Computed properties of ZnSnO2 (P4/nmm)

This crystal was modelled from MgSnO2 (P4/nmm; itself made from SnO by substitution) by replacing Mg by Zn.

How was it computed?
The geometry is from PBE+D3(BJ) (our DFT code, 420 eV cutoff) under symmetry constraints. Single-point runs followed with the hybrid HSE06@PBE (GPAW). Values from the machine-learned potential MACE-MPA-0+D3(BJ) follow a separate relaxation.

Computing times, on virtual CPUs of a shared Intel Xeon (Granite Rapids) server
Method | k-points | One run
PBE+D3(BJ) (our DFT code) | 6×6×3 | 23 s on 1 CPU
r2SCAN+rVV10 (our DFT code) | 6×6×3 | 16 s on 1 CPU
HSE06@PBE (GPAW) | 4×4×2 | not given
MACE-MPA-0+D3(BJ) | n/a | under 1 s on 1 CPU
One run is the wall time to compute the 8-atom cell from scratch, at fixed geometry with those k-points, plus any analysis of its bands, orbitals and charges, which differs between methods.

A machine-learned potential finds that this structure, once disturbed, distorts and gains at least 114 meV per atom. The HSE06@PBE k-mesh misses a band edge, which was reached by a step of 0.14 eV along the PBE+D3(BJ) bands. In PBE+D3(BJ), the valence edge lies off the points of symmetry and was only roughly located, which at times puts the hole mass 10% or more off.

Where are the atoms?
The crystal is tetragonal, P4/nmm (No. 129, origin choice 1), with a = 3.879 Å, c = 7.890 Å. Its sites are O 4f (0, 0, 0.301); Zn 2c (0, 1/2, 0.370); Sn 2c (1/2, 0, 0.156).

What does the calculation predict?
Property | Method and value
Band gap (eV) | PBE+D3(BJ) gives 1.31, HSE06@PBE gives 1.93
Formation energy (eV/atom) | PBE+D3(BJ) gives −1.190, MACE-MPA-0+D3(BJ) gives −1.346
Volume per atom (Å³) | PBE+D3(BJ) gives 14.84, MACE-MPA-0+D3(BJ) gives 14.86
Harmonic-mean electron mass (m_e) | PBE+D3(BJ) gives 0.374
Harmonic-mean hole mass (m_e) | PBE+D3(BJ) gives 0.65

In PBE+D3(BJ) the gap is indirect; the valence edge is mainly O p and Sn s.

What is known of its stability?
At 0 K, PBE+D3(BJ) finds it unstable against strain.